Relaxed structures: BaSrTi2O6

In BaSrTi2O6, a fraction x of the Ti atoms was replaced by Hf. Every composition used one cell of 10 atoms with 2 of these sites, and the atoms and the lattice relaxed.

BaSrHf2O6 (Fm-3m), unstable to distortion according to a learned potential, relaxed in PBE (GPAW):
{"group": "Fm-3m", "cell": {"a": 8.371}, "sites": [["Ba", "4a", 0, 0, 0], ["Hf", "8c", 0.25, 0.25, 0.25], ["O", "24d", 0, 0.25, 0.25], ["Sr", "4b", 0, 0, 0.5]]}
